Relaxed structures: HgZn5Se2Te4

One point defect at a time was put into HgZn5Se2Te4: Hg-on-Zn antisite (next to 2 Se and 2 Te); Zn vacancy (next to 1 Se and 3 Te). The perfect cell has 36 atoms. Its lattice was held, and the atoms relaxed.

HgZn5Se2Te4 (P3), relaxed in PBEsol (VASP):
{"group": "P3", "cell": {"a": 7.328, "c": 6.976}, "sites": [["Hg", "1c", "2/3", "1/3", 0.4821], ["Se", "1b", "1/3", "2/3", 0.1262], ["Se", "1c", "2/3", "1/3", 0.1003], ["Te", "1a", 0, 0, 0.1292], ["Te", "3d", 0.0193, 0.68, 0.6332], ["Zn", "1a", 0, 0, 0.5042], ["Zn", "1b", "1/3", "2/3", 0.4769], ["Zn", "3d", 0.0041, 0.6548, 0.0105]]}

A neutral Hg-on-Zn antisite (next to 2 Se and 2 Te) in HgZn5Se2Te4 (P3), 36-atom cell, relaxed in r2SCAN (VASP):
36
Lattice="3.6891 -6.3898 -7.0266 -7.3783 0 -7.0266 3.6891 6.3898 -7.0266" pbc="T T T"
Te -1.324 -2.032 -18.506
Te -1.11 2.154 -18.523
Te 2.438 -0.114 -18.328
Zn -0.023 0.004 -17.565
Te 0.002 0.005 -14.947
Zn -1.296 -2.172 -14.127
Zn 2.57 -0.016 -14.111
Zn -1.265 2.203 -14.133
Te 2.588 -4.215 -11.485
Te -1.315 -2.034 -11.487
Te -4.938 -0.128 -11.465
Te 2.435 -0.122 -11.465
Te -1.095 2.172 -11.487
Te 2.354 4.341 -11.496
Zn 0.002 0.006 -10.57
Hg 0.029 -4.206 -10.394
Zn -3.679 -2.158 -10.416
Zn 3.693 -2.132 -10.379
Hg -3.676 2.144 -10.449
Hg 3.692 2.143 -10.417
Zn 0.016 4.229 -10.344
Se -3.628 -2.266 -7.978
Se 3.693 -2.127 -7.917
Te -0.009 -0.004 -7.936
Se 0.002 4.257 -7.895
Se -3.625 2.26 -7.779
Se 0.011 -4.259 -7.714
Se 3.684 2.123 -7.728
Zn 2.426 -4.145 -7.109
Zn -1.295 -2.232 -7.112
Hg -4.872 -0.033 -7.06
Zn 2.553 -0.032 -7.09
Zn -1.244 2.245 -7.097
Zn 2.361 4.156 -7.089
Zn -0.007 -0.006 -3.595
Te -0.149 -0.011 -0.977

A neutral Hg-on-Zn antisite (next to 2 Se and 2 Te) in HgZn5Se2Te4 (P3), 36-atom cell, relaxed in PBEsol (VASP):
36
Lattice="3.6639 -6.3461 -6.9757 -7.3279 0 -6.9757 3.6639 6.3461 -6.9757" pbc="T T T"
Te -1.316 -2.023 -18.376
Te -1.105 2.142 -18.386
Te 2.418 -0.115 -18.193
Zn -0.033 0.001 -17.436
Te 0 0.001 -14.833
Zn -1.294 -2.164 -14.03
Zn 2.548 -0.029 -14.016
Zn -1.25 2.191 -14.029
Te 2.566 -4.183 -11.405
Te -1.303 -2.025 -11.406
Te -4.903 -0.124 -11.384
Te 2.419 -0.119 -11.385
Te -1.088 2.157 -11.404
Te 2.342 4.31 -11.413
Zn 0.001 0.005 -10.489
Hg -3.65 2.13 -10.374
Hg 0.028 -4.184 -10.314
Zn -3.651 -2.14 -10.339
Zn 3.667 -2.114 -10.301
Hg 3.666 2.126 -10.34
Zn 0.023 4.198 -10.271
Se -3.603 -2.242 -7.913
Se 3.664 -2.112 -7.855
Te -0.007 -0.001 -7.874
Se 0.009 4.227 -7.837
Se 0.004 -4.233 -7.66
Se 3.664 2.109 -7.676
Se -3.603 2.236 -7.727
Zn 2.399 -4.111 -7.054
Zn -1.282 -2.21 -7.061
Zn -1.233 2.232 -7.053
Hg -4.835 -0.033 -7.006
Zn 2.536 -0.028 -7.043
Zn 2.358 4.132 -7.045
Zn -0.008 -0.003 -3.566
Te -0.145 -0.002 -0.965

A neutral Zn vacancy (next to 1 Se and 3 Te) in HgZn5Se2Te4 (P3), 36-atom cell, relaxed in r2SCAN (VASP):
{"group": "R3", "cell": {"a": 12.78, "c": 21.08}, "sites": [["Hg", "9b", 0.0034, 0.3445, 0.8291], ["Se", "3a", 0, 0, 0.0461], ["Se", "3a", 0, 0, 0.3768], ["Se", "3a", 0, 0, 0.7074], ["Se", "9b", 0.0004, 0.335, 0.7004], ["Te", "9b", 0.001, 0.6649, 0.7093], ["Te", "9b", 0.0882, 0.8962, 0.2105], ["Te", "9b", 0.0985, 0.8835, 0.5446], ["Te", "9b", 0.103, 0.8883, 0.8765], ["Zn", "3a", 0, 0, 0.4927], ["Zn", "3a", 0, 0, 0.8233], ["Zn", "9b", 0.0068, 0.667, 0.8342], ["Zn", "9b", 0.0952, 0.2047, 0.0031], ["Zn", "9b", 0.1021, 0.2162, 0.3353], ["Zn", "9b", 0.103, 0.2182, 0.6718]]}

A neutral Zn vacancy (next to 1 Se and 3 Te) in HgZn5Se2Te4 (P3), 36-atom cell, relaxed in PBEsol (VASP):
{"group": "R3", "cell": {"a": 12.692, "c": 20.927}, "sites": [["Hg", "9b", 0.0036, 0.3444, 0.8293], ["Se", "3a", 0, 0, 0.0483], ["Se", "3a", 0, 0, 0.3765], ["Se", "3a", 0, 0, 0.707], ["Se", "9b", 0.0003, 0.3354, 0.7007], ["Te", "9b", 0.0008, 0.6648, 0.7091], ["Te", "9b", 0.0867, 0.8989, 0.2096], ["Te", "9b", 0.0989, 0.8835, 0.5446], ["Te", "9b", 0.1027, 0.888, 0.8768], ["Zn", "3a", 0, 0, 0.4928], ["Zn", "3a", 0, 0, 0.823], ["Zn", "9b", 0.0006, 0.6747, 0.1678], ["Zn", "9b", 0.0955, 0.2046, 0.0035], ["Zn", "9b", 0.1019, 0.2159, 0.3347], ["Zn", "9b", 0.103, 0.2185, 0.6717]]}
